Monoclinic InY3Al2N6 from first principles

This crystal was derived from InGa3Al2N6 (Cm; itself made from AlN by substitution) by replacing Ga by Y.

Method
VASP relaxed the cell in PBEsol, with PBE PAW potentials (N, Al, Y_sv, In_d), a 520 eV cutoff, Gaussian smearing of 0.02 eV. That geometry also served for the hybrid HSE06@PBE (GPAW). A copy was also relaxed with the machine-learned potential PET-MAD-S 1.6.

Computing times, on virtual CPUs of a shared server
Method | k-points | One run
PBEsol (VASP) | 8×8×3 | not given
HSE06@PBE (GPAW) | 4×4×2 | 7.2 min on 4 CPUs
PET-MAD-S 1.6 | n/a | under 1 s on 1 CPU
One run is the wall time to compute the 12-atom cell from scratch, at fixed geometry with those k-points, plus any analysis of its bands, orbitals and charges, which differs between methods.

The cell's proportions changed by 24% as it relaxed.

Structure
The crystal is monoclinic (Cm). Its primitive cell in POSCAR format:
InY3Al2N6
1.0
-3.5653 0 0
1.7827 -0.9743 5.8331
0 8.0847 0.8724
N Al Y In
6 2 3 1
Direct
0.1602 0.3203 0.2154
0.4247 0.8495 0.2785
0.4839 0.9679 0.8602
0.7502 0.5005 0.9199
0.7891 0.5781 0.5054
0.0651 0.1301 0.5467
0.2195 0.439 0.4267
0.9357 0.8715 0.3866
0.6267 0.2534 0.6903
0.5802 0.1604 0.1102
0.8994 0.7987 0.7589
0.3053 0.6106 0.0611

Stability
At 0 K, PET-MAD-S 1.6 finds no imaginary vibration in a supercell of 48 atoms.

Properties
Band gap (eV): PBEsol gives 1.37, HSE06@PBE gives 2.46
Formation energy (eV/atom): PBEsol gives −1.203, PET-MAD-S 1.6 gives −1.345
Volume per atom (Å³): PBEsol gives 14.26, PET-MAD-S 1.6 gives 14.60
Bulk modulus (GPa): PET-MAD-S 1.6 gives 121
Harmonic-mean electron mass (m_e): PBEsol gives 0.256
Harmonic-mean hole mass (m_e): PBEsol gives 0.69

In PBEsol the gap is direct; the valence edge is mainly N p.